Relaxed structures: Na2TlSbI6

In Na2TlSbI6, one Na atom in 8 (site 1 of 2) was replaced by Mg, Ag or Pb. All runs used one cell of 40 atoms, in which the atoms and the lattice relaxed.

Mg substituting for Na (site 1 of 2) in Na2TlSbI6 (R3), 1 in 8, spin-polarized, relaxed in r2SCAN:
{"group": "R3", "cell": {"a": 15.997, "c": 22.439}, "sites": [["I", "9b", 0.0085, 0.3403, 0.0813], ["I", "9b", 0.0192, 0.1602, 0.93], ["I", "9b", 0.0302, 0.6812, 0.92], ["I", "9b", 0.1408, 0.4662, 0.9179], ["I", "9b", 0.152, 0.1508, 0.082], ["I", "9b", 0.1555, 0.0152, 0.5889], ["I", "9b", 0.1617, 0.6738, 0.0807], ["I", "9b", 0.1624, 0.1612, 0.7474], ["Mg", "3a", 0, 0, 0.0088], ["Na", "3a", 0, 0, 0.4853], ["Na", "9b", 0.1645, 0.8312, 0.3332], ["Na", "9b", 0.1658, 0.3363, 0.8179], ["Sb", "3a", 0, 0, 0.6711], ["Sb", "9b", 0.0016, 0.4993, 0.6726], ["Tl", "3a", 0, 0, 0.1924], ["Tl", "9b", 0.1674, 0.8306, 0.5169]]}

Mg substituting for Na (site 1 of 2) in Na2TlSbI6 (R3), 1 in 8, spin-polarized, relaxed in PBEsol:
{"group": "R3", "cell": {"a": 15.747, "c": 22.226}, "sites": [["I", "9b", 0.0053, 0.8509, 0.0814], ["I", "9b", 0.0081, 0.3406, 0.0829], ["I", "9b", 0.0149, 0.1585, 0.9282], ["I", "9b", 0.0264, 0.6815, 0.9191], ["I", "9b", 0.1434, 0.4659, 0.9199], ["I", "9b", 0.1568, 0.0142, 0.5882], ["I", "9b", 0.1593, 0.6755, 0.0828], ["I", "9b", 0.1625, 0.158, 0.7492], ["Mg", "3a", 0, 0, 0.0052], ["Na", "3a", 0, 0, 0.4863], ["Na", "9b", 0.0004, 0.5, 0.4848], ["Na", "9b", 0.163, 0.829, 0.3336], ["Sb", "3a", 0, 0, 0.671], ["Sb", "9b", 0.0037, 0.4991, 0.6722], ["Tl", "3a", 0, 0, 0.1912], ["Tl", "9b", 0.1662, 0.8322, 0.5144]]}

Ag substituting for Na (site 1 of 2) in Na2TlSbI6 (R3), 1 in 8, relaxed in r2SCAN:
{"group": "R3", "cell": {"a": 16.021, "c": 22.272}, "sites": [["Ag", "3a", 0, 0, 0.0091], ["I", "9b", 0.0044, 0.8398, 0.08], ["I", "9b", 0.0071, 0.3349, 0.0806], ["I", "9b", 0.0256, 0.6775, 0.9217], ["I", "9b", 0.0256, 0.1685, 0.9253], ["I", "9b", 0.1472, 0.468, 0.9216], ["I", "9b", 0.1565, 0.0172, 0.5885], ["I", "9b", 0.1604, 0.6716, 0.0821], ["I", "9b", 0.1624, 0.1581, 0.748], ["Na", "3a", 0, 0, 0.4837], ["Na", "9b", 0.0006, 0.5005, 0.0014], ["Na", "9b", 0.0022, 0.5018, 0.4861], ["Sb", "3a", 0, 0, 0.6713], ["Sb", "9b", 0.0044, 0.5025, 0.6718], ["Tl", "3a", 0, 0, 0.1856], ["Tl", "9b", 0.165, 0.3353, 0.5177]]}

Ag substituting for Na (site 1 of 2) in Na2TlSbI6 (R3), 1 in 8, relaxed in PBEsol:
{"group": "R3", "cell": {"a": 15.819, "c": 21.894}, "sites": [["Ag", "3a", 0, 0, 0.0071], ["I", "9b", 0.0042, 0.8429, 0.0801], ["I", "9b", 0.0088, 0.3363, 0.0816], ["I", "9b", 0.0231, 0.6772, 0.9208], ["I", "9b", 0.024, 0.1657, 0.925], ["I", "9b", 0.1487, 0.4684, 0.9209], ["I", "9b", 0.1558, 0.672, 0.0845], ["I", "9b", 0.1568, 0.0164, 0.5871], ["I", "9b", 0.1628, 0.1555, 0.749], ["Na", "3a", 0, 0, 0.4824], ["Na", "9b", 0.0012, 0.5005, 0.0007], ["Na", "9b", 0.0032, 0.5029, 0.4859], ["Sb", "3a", 0, 0, 0.6712], ["Sb", "9b", 0.0059, 0.5041, 0.6722], ["Tl", "3a", 0, 0, 0.1862], ["Tl", "9b", 0.164, 0.3364, 0.5178]]}

Pb substituting for Na (site 1 of 2) in Na2TlSbI6 (R3), 1 in 8, spin-polarized, relaxed in r2SCAN:
{"group": "R3", "cell": {"a": 16.148, "c": 22.45}, "sites": [["I", "9b", 0.0094, 0.3422, 0.0825], ["I", "9b", 0.0119, 0.841, 0.0836], ["I", "9b", 0.0147, 0.1732, 0.9192], ["I", "9b", 0.0347, 0.6832, 0.9218], ["I", "9b", 0.1433, 0.4699, 0.922], ["I", "9b", 0.1554, 0.0162, 0.591], ["I", "9b", 0.1622, 0.1599, 0.7485], ["I", "9b", 0.1636, 0.6692, 0.0828], ["Na", "3a", 0, 0, 0.4882], ["Na", "9b", 0.0014, 0.4984, 0.4844], ["Na", "9b", 0.1628, 0.8271, 0.3356], ["Pb", "3a", 0, 0, 0.9976], ["Sb", "3a", 0, 0, 0.6726], ["Sb", "9b", 0.1643, 0.3401, 0.0055], ["Tl", "3a", 0, 0, 0.1876], ["Tl", "9b", 0.0048, 0.5093, 0.1825]]}

Pb substituting for Na (site 1 of 2) in Na2TlSbI6 (R3), 1 in 8, spin-polarized, relaxed in PBEsol:
{"group": "R3", "cell": {"a": 15.927, "c": 22.102}, "sites": [["I", "9b", 0.0004, 0.3219, 0.417], ["I", "9b", 0.0151, 0.1757, 0.9212], ["I", "9b", 0.0151, 0.8424, 0.0844], ["I", "9b", 0.0317, 0.6835, 0.9205], ["I", "9b", 0.1473, 0.4739, 0.9203], ["I", "9b", 0.1552, 0.0128, 0.5905], ["I", "9b", 0.1627, 0.157, 0.7507], ["I", "9b", 0.1629, 0.6715, 0.0827], ["Na", "3a", 0, 0, 0.4889], ["Na", "9b", 0.001, 0.4975, 0.4841], ["Na", "9b", 0.1628, 0.8275, 0.3339], ["Pb", "3a", 0, 0, 0.9993], ["Sb", "3a", 0, 0, 0.6735], ["Sb", "9b", 0.1648, 0.3391, 0.0055], ["Tl", "3a", 0, 0, 0.1856], ["Tl", "9b", 0.005, 0.5082, 0.1815]]}
